Relaxed structures: CdO

In CdO, every Cd atom was replaced by Zn or Hg. Each began in the structure of CdO, and the atoms and the lattice relaxed within its symmetry.

CdO (R3m), relaxed in vdW-DF2 (SIESTA):
{"group": "R3m", "cell": {"a": 3.732, "c": 27.02}, "sites": [["Cd", "3a", 0, 0, 0.0001], ["Cd", "3a", 0, 0, 0.222], ["Cd", "3a", 0, 0, 0.4443], ["O", "3a", 0, 0, 0.0844], ["O", "3a", 0, 0, 0.3067], ["O", "3a", 0, 0, 0.5286]]}

ZnO (R3m), relaxed in vdW-DF2 (SIESTA):
{"group": "R3m", "cell": {"a": 3.337, "c": 24.335}, "sites": [["O", "3a", 0, 0, 0.0842], ["O", "3a", 0, 0, 0.3063], ["O", "3a", 0, 0, 0.5285], ["Zn", "3a", 0, 0, 0.0003], ["Zn", "3a", 0, 0, 0.2223], ["Zn", "3a", 0, 0, 0.4446]]}

HgO (R3m), relaxed in PBEsol (Quantum ESPRESSO) (doubtful: two programs disagree under PBEsol):
{"group": "R3m", "cell": {"a": 3.777, "c": 25.199}, "sites": [["Hg", "3a", 0, 0, 0.0055], ["Hg", "3a", 0, 0, 0.5609], ["Hg", "3a", 0, 0, 0.7828], ["O", "3a", 0, 0, 0.4666], ["O", "3a", 0, 0, 0.6871], ["O", "3a", 0, 0, 0.9108]]}

HgO (R3m), relaxed in vdW-DF2 (SIESTA) (doubtful: it relaxed to a cell whose proportions differ from the given one's by over 8%):
{"group": "R3m", "cell": {"a": 3.828, "c": 28.248}, "sites": [["Hg", "3a", 0, 0, 0.5547], ["Hg", "3a", 0, 0, 0.7771], ["Hg", "3a", 0, 0, 0.9992], ["O", "3a", 0, 0, 0.4721], ["O", "3a", 0, 0, 0.6942], ["O", "3a", 0, 0, 0.9165]]}

HgO (R3m), held on the lattice of CdO, relaxed in vdW-DF2 (SIESTA):
{"group": "R3m", "cell": {"a": 3.732, "c": 27.018}, "sites": [["Hg", "3a", 0, 0, 0.222], ["Hg", "3a", 0, 0, 0.4443], ["Hg", "3a", 0, 0, 0], ["O", "3a", 0, 0, 0.0844], ["O", "3a", 0, 0, 0.3068], ["O", "3a", 0, 0, 0.5287]]}
